Relaxed structures from a DFT study of Ni on Mg's site in MgO (Fm-3m); neutral

They can include metastable forms, forms that only their symmetry keeps from distorting, and reference structures, such as a clean host or a free molecule. Many lattices were held, and may come from another functional.

A supercell with the defect (31 Mg, 1 Ni and 32 O atoms, net moment 2 μB), relaxed in r2SCAN:
64
Lattice="0 8.3859 0 -8.3859 0 0 0 0 8.3859" pbc="T T T"
O -6.279 0 0
Mg -4.193 0 0
O -2.107 0 0
Ni 0 0 0
Mg -6.295 2.091 0
O -4.193 2.095 0
Mg -2.091 2.091 0
O 0 2.107 0
O -6.291 4.193 0
Mg -4.193 4.193 0
O -2.095 4.193 0
Mg 0 4.193 0
Mg -6.295 6.295 0
O -4.193 6.291 0
Mg -2.091 6.295 0
O 0 6.279 0
Mg -6.295 0 2.091
O -4.193 0 2.095
Mg -2.091 0 2.091
O 0 0 2.107
O -6.291 2.095 2.094
Mg -4.193 2.095 2.095
O -2.095 2.095 2.094
Mg 0 2.091 2.091
Mg -6.291 4.193 2.095
O -4.193 4.193 2.096
Mg -2.095 4.193 2.095
O 0 4.193 2.095
O -6.291 6.291 2.095
Mg -4.193 6.29 2.095
O -2.095 6.291 2.095
Mg 0 6.295 2.091
O -6.291 0 4.193
Mg -4.193 0 4.193
O -2.095 0 4.193
Mg 0 0 4.193
Mg -6.291 2.095 4.193
O -4.193 2.096 4.193
Mg -2.095 2.095 4.193
O 0 2.095 4.193
O -6.29 4.193 4.193
Mg -4.193 4.193 4.193
O -2.096 4.193 4.193
Mg 0 4.193 4.193
Mg -6.291 6.291 4.193
O -4.193 6.29 4.193
Mg -2.095 6.291 4.193
O 0 6.291 4.193
Mg -6.295 0 6.295
O -4.193 0 6.291
Mg -2.091 0 6.295
O 0 0 6.279
O -6.292 2.095 6.291
Mg -4.193 2.096 6.29
O -2.095 2.095 6.291
Mg 0 2.091 6.295
Mg -6.291 4.193 6.291
O -4.193 4.193 6.29
Mg -2.095 4.193 6.291
O 0 4.193 6.291
O -6.291 6.291 6.291
Mg -4.193 6.291 6.291
O -2.095 6.292 6.291
Mg 0 6.295 6.295

A supercell with the defect (107 Mg, 1 Ni and 108 O atoms, net moment 2 μB), relaxed in r2SCAN:
216
Lattice="0 12.5789 0 -12.5789 0 0 0 0 12.5789" pbc="T T T"
O -10.471 0 0
Mg -8.377 0 0
O -6.289 0 0
Mg -4.202 0 0
O -2.108 0 0
Ni 0 0 0
Mg -10.488 2.09 0
O -8.386 2.096 0
Mg -6.289 2.098 0
O -4.193 2.096 0
Mg -2.091 2.091 0
O 0 2.108 0
O -10.483 4.193 0
Mg -8.387 4.192 0
O -6.289 4.193 0
Mg -4.192 4.192 0
O -2.096 4.193 0
Mg 0 4.202 0
Mg -10.481 6.289 0
O -8.386 6.289 0
Mg -6.289 6.289 0
O -4.193 6.289 0
Mg -2.098 6.289 0
O 0 6.289 0
O -10.483 8.386 0
Mg -8.387 8.387 0
O -6.289 8.386 0
Mg -4.192 8.387 0
O -2.096 8.386 0
Mg 0 8.377 0
Mg -10.488 10.488 0
O -8.386 10.483 0
Mg -6.289 10.481 0
O -4.193 10.483 0
Mg -2.09 10.488 0
O 0 10.471 0
Mg -10.488 0 2.09
O -8.386 0 2.096
Mg -6.289 0 2.098
O -4.193 0 2.096
Mg -2.091 0 2.091
O 0 0 2.108
O -10.485 2.094 2.094
Mg -8.387 2.096 2.096
O -6.289 2.096 2.096
Mg -4.192 2.096 2.096
O -2.094 2.094 2.094
Mg 0 2.09 2.09
Mg -10.483 4.192 2.096
O -8.387 4.192 2.096
Mg -6.289 4.193 2.096
O -4.192 4.192 2.096
Mg -2.096 4.192 2.096
O 0 4.193 2.096
O -10.483 6.289 2.096
Mg -8.386 6.289 2.096
O -6.289 6.289 2.096
Mg -4.193 6.289 2.096
O -2.096 6.289 2.096
Mg 0 6.289 2.098
Mg -10.483 8.387 2.096
O -8.387 8.387 2.096
Mg -6.289 8.386 2.096
O -4.192 8.387 2.096
Mg -2.096 8.387 2.096
O 0 8.386 2.096
O -10.484 10.484 2.094
Mg -8.387 10.483 2.096
O -6.289 10.483 2.096
Mg -4.192 10.483 2.096
O -2.094 10.484 2.094
Mg 0 10.488 2.091
O -10.483 0 4.193
Mg -8.387 0 4.192
O -6.289 0 4.193
Mg -4.192 0 4.192
O -2.096 0 4.193
Mg 0 0 4.202
Mg -10.483 2.096 4.192
O -8.387 2.096 4.192
Mg -6.289 2.096 4.193
O -4.192 2.096 4.192
Mg -2.096 2.096 4.192
O 0 2.096 4.193
O -10.483 4.192 4.192
Mg -8.386 4.193 4.193
O -6.289 4.193 4.193
Mg -4.193 4.193 4.193
O -2.096 4.192 4.192
Mg 0 4.192 4.192
Mg -10.482 6.289 4.193
O -8.386 6.289 4.193
Mg -6.289 6.289 4.193
O -4.193 6.289 4.193
Mg -2.096 6.289 4.193
O 0 6.289 4.193
O -10.483 8.387 4.192
Mg -8.386 8.386 4.193
O -6.289 8.386 4.193
Mg -4.193 8.386 4.193
O -2.096 8.387 4.192
Mg 0 8.387 4.192
Mg -10.483 10.483 4.192
O -8.387 10.483 4.192
Mg -6.289 10.483 4.193
O -4.192 10.483 4.192
Mg -2.096 10.483 4.192
O 0 10.483 4.193
Mg -10.481 0 6.289
O -8.386 0 6.289
Mg -6.289 0 6.289
O -4.193 0 6.289
Mg -2.098 0 6.289
O 0 0 6.289
O -10.483 2.096 6.289
Mg -8.386 2.096 6.289
O -6.289 2.096 6.289
Mg -4.193 2.096 6.289
O -2.096 2.096 6.289
Mg 0 2.098 6.289
Mg -10.482 4.193 6.289
O -8.386 4.193 6.289
Mg -6.289 4.193 6.289
O -4.193 4.193 6.289
Mg -2.096 4.193 6.289
O 0 4.193 6.289
O -10.482 6.289 6.289
Mg -8.386 6.289 6.289
O -6.289 6.289 6.289
Mg -4.193 6.289 6.289
O -2.096 6.289 6.289
Mg 0 6.289 6.289
Mg -10.482 8.386 6.289
O -8.386 8.386 6.289
Mg -6.289 8.386 6.289
O -4.193 8.386 6.289
Mg -2.096 8.386 6.289
O 0 8.386 6.289
O -10.483 10.483 6.289
Mg -8.386 10.483 6.289
O -6.289 10.482 6.289
Mg -4.193 10.483 6.289
O -2.096 10.483 6.289
Mg 0 10.481 6.289
O -10.483 0 8.386
Mg -8.387 0 8.387
O -6.289 0 8.386
Mg -4.192 0 8.387
O -2.096 0 8.386
Mg 0 0 8.377
Mg -10.483 2.096 8.387
O -8.387 2.096 8.387
Mg -6.289 2.096 8.386
O -4.192 2.096 8.387
Mg -2.096 2.096 8.387
O 0 2.096 8.386
O -10.483 4.192 8.387
Mg -8.386 4.193 8.386
O -6.289 4.193 8.386
Mg -4.193 4.193 8.386
O -2.096 4.192 8.387
Mg 0 4.192 8.387
Mg -10.482 6.289 8.386
O -8.386 6.289 8.386
Mg -6.289 6.289 8.386
O -4.193 6.289 8.386
Mg -2.096 6.289 8.386
O 0 6.289 8.386
O -10.483 8.387 8.387
Mg -8.386 8.386 8.386
O -6.289 8.386 8.386
Mg -4.193 8.386 8.386
O -2.096 8.387 8.387
Mg 0 8.387 8.387
Mg -10.483 10.483 8.387
O -8.387 10.483 8.387
Mg -6.289 10.483 8.386
O -4.192 10.483 8.387
Mg -2.096 10.483 8.387
O 0 10.483 8.386
Mg -10.488 0 10.488
O -8.386 0 10.483
Mg -6.289 0 10.481
O -4.193 0 10.483
Mg -2.09 0 10.488
O 0 0 10.471
O -10.485 2.094 10.484
Mg -8.387 2.096 10.483
O -6.289 2.096 10.483
Mg -4.192 2.096 10.483
O -2.094 2.094 10.484
Mg 0 2.091 10.488
Mg -10.483 4.192 10.483
O -8.387 4.192 10.483
Mg -6.289 4.193 10.482
O -4.192 4.192 10.483
Mg -2.096 4.192 10.483
O 0 4.193 10.483
O -10.483 6.289 10.483
Mg -8.386 6.289 10.482
O -6.289 6.289 10.482
Mg -4.193 6.289 10.482
O -2.096 6.289 10.483
Mg 0 6.289 10.481
Mg -10.483 8.387 10.483
O -8.387 8.387 10.483
Mg -6.289 8.386 10.483
O -4.192 8.387 10.483
Mg -2.096 8.387 10.483
O 0 8.386 10.483
O -10.484 10.484 10.485
Mg -8.387 10.483 10.483
O -6.289 10.483 10.483
Mg -4.192 10.483 10.483
O -2.094 10.485 10.484
Mg 0 10.488 10.488

A supercell with the defect (31 Mg, 1 Ni and 32 O atoms, net moment 2 μB), relaxed in HSE06 with r2SCAN's correction to the forces for the k-mesh:
64
Lattice="0 8.3936 0 -8.3936 0 0 0 0 8.3936" pbc="T T T"
O -6.287 0 0
Mg -4.197 0 0
O -2.106 0 0
Ni 0 0 0
Mg -6.3 2.094 0
O -4.197 2.097 0
Mg -2.094 2.094 0
O 0 2.106 0
O -6.297 4.197 0
Mg -4.197 4.197 0
O -2.097 4.197 0
Mg 0 4.197 0
Mg -6.3 6.3 0
O -4.197 6.297 0
Mg -2.094 6.3 0
O 0 6.288 0
Mg -6.3 0 2.094
O -4.197 0 2.097
Mg -2.094 0 2.094
O 0 0 2.106
O -6.297 2.097 2.097
Mg -4.197 2.098 2.098
O -2.097 2.097 2.097
Mg 0 2.094 2.094
Mg -6.296 4.197 2.098
O -4.197 4.197 2.098
Mg -2.098 4.197 2.098
O 0 4.197 2.097
O -6.297 6.297 2.097
Mg -4.197 6.296 2.098
O -2.097 6.297 2.097
Mg 0 6.3 2.094
O -6.297 0 4.197
Mg -4.197 0 4.197
O -2.097 0 4.197
Mg 0 0 4.197
Mg -6.296 2.098 4.197
O -4.197 2.098 4.197
Mg -2.098 2.098 4.197
O 0 2.097 4.197
O -6.295 4.197 4.197
Mg -4.197 4.197 4.197
O -2.098 4.197 4.197
Mg 0 4.197 4.197
Mg -6.296 6.296 4.197
O -4.197 6.295 4.197
Mg -2.098 6.296 4.197
O 0 6.297 4.197
Mg -6.3 0 6.3
O -4.197 0 6.297
Mg -2.094 0 6.3
O 0 0 6.287
O -6.297 2.097 6.297
Mg -4.197 2.098 6.296
O -2.097 2.097 6.297
Mg 0 2.094 6.3
Mg -6.296 4.197 6.296
O -4.197 4.197 6.295
Mg -2.098 4.197 6.296
O 0 4.197 6.297
O -6.297 6.297 6.297
Mg -4.197 6.296 6.296
O -2.097 6.297 6.297
Mg 0 6.3 6.3

A supercell with the defect (31 Mg, 1 Ni and 32 O atoms, net moment 2 μB), relaxed in PBEsol with r2SCAN's correction to the forces for the k-mesh:
64
Lattice="0 8.4158 0 -8.4158 0 0 0 0 8.4158" pbc="T T T"
O -6.307 0 0
Mg -4.208 0 0
O -2.109 0 0
Ni 0 0 0
Mg -6.32 2.096 0
O -4.208 2.101 0
Mg -2.096 2.096 0
O 0 2.109 0
O -6.315 4.208 0
Mg -4.208 4.208 0
O -2.101 4.208 0
Mg 0 4.208 0
Mg -6.32 6.32 0
O -4.208 6.315 0
Mg -2.096 6.32 0
O 0 6.307 0
Mg -6.32 0 2.096
O -4.208 0 2.101
Mg -2.096 0 2.096
O 0 0 2.109
O -6.314 2.102 2.102
Mg -4.208 2.103 2.103
O -2.102 2.102 2.102
Mg 0 2.096 2.096
Mg -6.313 4.208 2.103
O -4.208 4.208 2.103
Mg -2.103 4.208 2.103
O 0 4.208 2.101
O -6.314 6.314 2.102
Mg -4.208 6.313 2.103
O -2.102 6.314 2.102
Mg 0 6.32 2.096
O -6.315 0 4.208
Mg -4.208 0 4.208
O -2.101 0 4.208
Mg 0 0 4.208
Mg -6.313 2.103 4.208
O -4.208 2.103 4.208
Mg -2.103 2.103 4.208
O 0 2.101 4.208
O -6.312 4.208 4.208
Mg -4.208 4.208 4.208
O -2.103 4.208 4.208
Mg 0 4.208 4.208
Mg -6.313 6.313 4.208
O -4.208 6.312 4.208
Mg -2.103 6.313 4.208
O 0 6.315 4.208
Mg -6.32 0 6.32
O -4.208 0 6.315
Mg -2.096 0 6.32
O 0 0 6.307
O -6.314 2.102 6.314
Mg -4.208 2.103 6.313
O -2.102 2.102 6.314
Mg 0 2.096 6.32
Mg -6.313 4.208 6.313
O -4.208 4.208 6.312
Mg -2.103 4.208 6.313
O 0 4.208 6.315
O -6.314 6.314 6.314
Mg -4.208 6.313 6.313
O -2.102 6.314 6.314
Mg 0 6.32 6.32
